Relaxed structures: LiH2OCl

In LiH2OCl, a fraction x of the Li atoms was replaced by Na. Every composition used one cell of 20 atoms with 4 of these sites, and the atoms and the lattice relaxed.

NaLi3H8O4Cl4 (C2/m), relaxed in r2SCAN:
{"group": "C2/m", "cell": {"a": 7.992, "b": 7.715, "c": 7.684, "beta": 91.26}, "sites": [["Cl", "8j", 0.0285, 0.2553, 0.7395], ["H", "8j", 0.1612, 0.0986, 0.9387], ["H", "8j", 0.1946, 0.0986, 0.5694], ["Li", "2d", 0, 0.5, 0.5], ["Li", "4i", 0.1628, 0, 0.2575], ["Na", "2b", 0, 0.5, 0], ["O", "4i", 0.2068, 0, 0.0041], ["O", "4i", 0.2415, 0, 0.5071]]}

NaLiH4O2Cl2 (Cmcm), relaxed in r2SCAN:
{"group": "Cmcm", "cell": {"a": 7.843, "b": 7.938, "c": 8.03}, "sites": [["Cl", "8g", 0.232, 0.4534, 0.75], ["H", "16h", 0.0976, 0.2027, 0.0931], ["Li", "4b", 0, 0.5, 0], ["Na", "4c", 0, 0.1801, 0.75], ["O", "8f", 0, 0.2495, 0.0333]]}

Na3LiH8O4Cl4 (C2/m), relaxed in r2SCAN:
{"group": "C2/m", "cell": {"a": 8.147, "b": 7.9, "c": 8.166, "beta": 90.02}, "sites": [["Cl", "8j", 0.0487, 0.2672, 0.7405], ["H", "8j", 0.1695, 0.0965, 0.9168], ["H", "8j", 0.2102, 0.0968, 0.5962], ["Li", "2d", 0, 0.5, 0.5], ["Na", "2b", 0, 0.5, 0], ["Na", "4i", 0.1777, 0, 0.2606], ["O", "4i", 0.2133, 0, 0.9772], ["O", "4i", 0.2444, 0.5, 0.4628]]}

NaH2OCl (Cmcm), relaxed in PBE:
{"group": "Cmcm", "cell": {"a": 8.077, "b": 8.586, "c": 8.441}, "sites": [["Cl", "8g", 0.2358, 0.4421, 0.75], ["H", "16h", 0.0951, 0.1791, 0.0868], ["Na", "4b", 0, 0.5, 0], ["Na", "4c", 0, 0.1705, 0.75], ["O", "8f", 0, 0.2211, 0.027]]}

NaH2OCl (Cmcm), relaxed in r2SCAN:
{"group": "Cmcm", "cell": {"a": 7.956, "b": 8.357, "c": 8.343}, "sites": [["Cl", "8g", 0.2337, 0.4507, 0.75], ["H", "16h", 0.0958, 0.1768, 0.0852], ["Na", "4b", 0, 0.5, 0], ["Na", "4c", 0, 0.1756, 0.75], ["O", "8f", 0, 0.2195, 0.0259]]}
